Relaxed structures: Ca2ZnNi2

Biaxial strain was applied to Ca2ZnNi2 in the (100) plane. Positive strain is tensile. Indices refer to the conventional cell of the ordered crystal (Immm). The atoms and the rest of the lattice relaxed, so that the only stress is the imposed one.

Ca2ZnNi2 (Immm), relaxed in OFR2 (VASP):
{"group": "Immm", "cell": {"a": 4.104, "b": 5.207, "c": 8.667}, "sites": [["Ca", "4i", 0, 0, 0.3027], ["Ni", "4g", 0, 0.2585, 0], ["Zn", "2b", 0, 0.5, 0.5]]}

Ca2ZnNi2 (Immm), relaxed in HSEsol (our DFT code):
{"group": "Immm", "cell": {"a": 4.073, "b": 5.333, "c": 8.584}, "sites": [["Ca", "4i", 0, 0, 0.302], ["Ni", "4g", 0, 0.2561, 0], ["Zn", "2b", 0, 0.5, 0.5]]}

Ca2ZnNi2 (Immm), -0.8% biaxial strain in the (100) plane, relaxed in r2SCAN (our DFT code):
{"group": "Immm", "cell": {"a": 4.157, "b": 5.199, "c": 8.674}, "sites": [["Ca", "4i", 0, 0, 0.3029], ["Ni", "4g", 0, 0.2556, 0], ["Zn", "2b", 0, 0.5, 0.5]]}

Ca2ZnNi2 (Immm), -0.8% biaxial strain in the (100) plane, relaxed in PBEsol (our DFT code):
{"group": "Immm", "cell": {"a": 4.135, "b": 5.155, "c": 8.57}, "sites": [["Ca", "4i", 0, 0, 0.3019], ["Ni", "4g", 0, 0.2582, 0], ["Zn", "2b", 0, 0.5, 0.5]]}

Ca2ZnNi2 (Immm), -0.8% biaxial strain in the (100) plane, relaxed in OFR2 (VASP):
{"group": "Immm", "cell": {"a": 4.134, "b": 5.165, "c": 8.597}, "sites": [["Ca", "4i", 0, 0, 0.3024], ["Ni", "4g", 0, 0.2576, 0], ["Zn", "2b", 0, 0.5, 0.5]]}

Ca2ZnNi2 (Immm), -0.8% biaxial strain in the (100) plane, relaxed in HSEsol (our DFT code):
{"group": "Immm", "cell": {"a": 4.105, "b": 5.29, "c": 8.515}, "sites": [["Ca", "4i", 0, 0, 0.3017], ["Ni", "4g", 0, 0.2553, 0], ["Zn", "2b", 0, 0.5, 0.5]]}

Ca2ZnNi2 (Immm), -0.8% biaxial strain in the (100) plane, relaxed in HSE06 (our DFT code):
{"group": "Immm", "cell": {"a": 4.15, "b": 5.38, "c": 8.629}, "sites": [["Ca", "4i", 0, 0, 0.3018], ["Ni", "4g", 0, 0.2557, 0], ["Zn", "2b", 0, 0.5, 0.5]]}

Ca2ZnNi2 (Immm), +0.8% biaxial strain in the (100) plane, relaxed in r2SCAN (our DFT code):
{"group": "Immm", "cell": {"a": 4.098, "b": 5.283, "c": 8.814}, "sites": [["Ca", "4i", 0, 0, 0.3037], ["Ni", "4g", 0, 0.2569, 0], ["Zn", "2b", 0, 0.5, 0.5]]}

Ca2ZnNi2 (Immm), +0.8% biaxial strain in the (100) plane, relaxed in PBEsol (our DFT code):
{"group": "Immm", "cell": {"a": 4.073, "b": 5.238, "c": 8.708}, "sites": [["Ca", "4i", 0, 0, 0.3023], ["Ni", "4g", 0, 0.2605, 0], ["Zn", "2b", 0, 0.5, 0.5]]}

Ca2ZnNi2 (Immm), +0.8% biaxial strain in the (100) plane, relaxed in OFR2 (VASP):
{"group": "Immm", "cell": {"a": 4.074, "b": 5.248, "c": 8.736}, "sites": [["Ca", "4i", 0, 0, 0.3028], ["Ni", "4g", 0, 0.2599, 0], ["Zn", "2b", 0, 0.5, 0.5]]}

Ca2ZnNi2 (Immm), +0.8% biaxial strain in the (100) plane, relaxed in HSEsol (our DFT code):
{"group": "Immm", "cell": {"a": 4.043, "b": 5.375, "c": 8.652}, "sites": [["Ca", "4i", 0, 0, 0.3024], ["Ni", "4g", 0, 0.2568, 0], ["Zn", "2b", 0, 0.5, 0.5]]}

Ca2ZnNi2 (Immm), +0.8% biaxial strain in the (100) plane, relaxed in HSE06 (our DFT code):
{"group": "Immm", "cell": {"a": 4.088, "b": 5.467, "c": 8.768}, "sites": [["Ca", "4i", 0, 0, 0.3026], ["Ni", "4g", 0, 0.257, 0], ["Zn", "2b", 0, 0.5, 0.5]]}

Ca2ZnNi2 (Immm), +1.6% biaxial strain in the (100) plane, relaxed in r2SCAN (our DFT code):
{"group": "Immm", "cell": {"a": 4.068, "b": 5.325, "c": 8.884}, "sites": [["Ca", "4i", 0, 0, 0.304], ["Ni", "4g", 0, 0.2581, 0], ["Zn", "2b", 0, 0.5, 0.5]]}

Ca2ZnNi2 (Immm), +1.6% biaxial strain in the (100) plane, relaxed in PBEsol (our DFT code):
{"group": "Immm", "cell": {"a": 4.042, "b": 5.279, "c": 8.777}, "sites": [["Ca", "4i", 0, 0, 0.3024], ["Ni", "4g", 0, 0.2623, 0], ["Zn", "2b", 0, 0.5, 0.5]]}

Ca2ZnNi2 (Immm), +1.6% biaxial strain in the (100) plane, relaxed in OFR2 (VASP):
{"group": "Immm", "cell": {"a": 4.044, "b": 5.29, "c": 8.805}, "sites": [["Ca", "4i", 0, 0, 0.3029], ["Ni", "4g", 0, 0.2618, 0], ["Zn", "2b", 0, 0.5, 0.5]]}

Ca2ZnNi2 (Immm), +1.6% biaxial strain in the (100) plane, relaxed in HSEsol (our DFT code):
{"group": "Immm", "cell": {"a": 4.014, "b": 5.418, "c": 8.721}, "sites": [["Ca", "4i", 0, 0, 0.3029], ["Ni", "4g", 0, 0.2572, 0], ["Zn", "2b", 0, 0.5, 0.5]]}

Ca2ZnNi2 (Immm), +1.6% biaxial strain in the (100) plane, relaxed in HSE06 (our DFT code):
{"group": "Immm", "cell": {"a": 4.059, "b": 5.51, "c": 8.838}, "sites": [["Ca", "4i", 0, 0, 0.3031], ["Ni", "4g", 0, 0.2574, 0], ["Zn", "2b", 0, 0.5, 0.5]]}

Ca2ZnNi2 (Immm), +1.6% biaxial strain in the (100) plane, other dimensions held, relaxed in r2SCAN (our DFT code):
{"group": "Immm", "cell": {"a": 4.128, "b": 5.325, "c": 8.884}, "sites": [["Ca", "4i", 0, 0, 0.3049], ["Ni", "4g", 0, 0.2536, 0], ["Zn", "2b", 0, 0.5, 0.5]]}

Ca2ZnNi2 (Immm), +1.6% biaxial strain in the (100) plane, other dimensions held, relaxed in PBEsol (our DFT code):
{"group": "Immm", "cell": {"a": 4.105, "b": 5.279, "c": 8.777}, "sites": [["Ca", "4i", 0, 0, 0.3031], ["Ni", "4g", 0, 0.2591, 0], ["Zn", "2b", 0, 0.5, 0.5]]}

Ca2ZnNi2 (Immm), +1.6% biaxial strain in the (100) plane, other dimensions held, relaxed in OFR2 (VASP):
{"group": "Immm", "cell": {"a": 4.104, "b": 5.29, "c": 8.805}, "sites": [["Ca", "4i", 0, 0, 0.3037], ["Ni", "4g", 0, 0.2584, 0], ["Zn", "2b", 0, 0.5, 0.5]]}

Ca2ZnNi2 (Immm), +1.6% biaxial strain in the (100) plane, other dimensions held, relaxed in HSEsol (our DFT code):
{"group": "Immm", "cell": {"a": 4.073, "b": 5.418, "c": 8.721}, "sites": [["Ca", "4i", 0, 0, 0.3033], ["Ni", "4g", 0, 0.2538, 0], ["Zn", "2b", 0, 0.5, 0.5]]}

Ca2ZnNi2 (Immm), +1.6% biaxial strain in the (100) plane, other dimensions held, relaxed in HSE06 (our DFT code):
{"group": "Immm", "cell": {"a": 4.119, "b": 5.51, "c": 8.838}, "sites": [["Ca", "4i", 0, 0, 0.3035], ["Ni", "4g", 0, 0.2539, 0], ["Zn", "2b", 0, 0.5, 0.5]]}
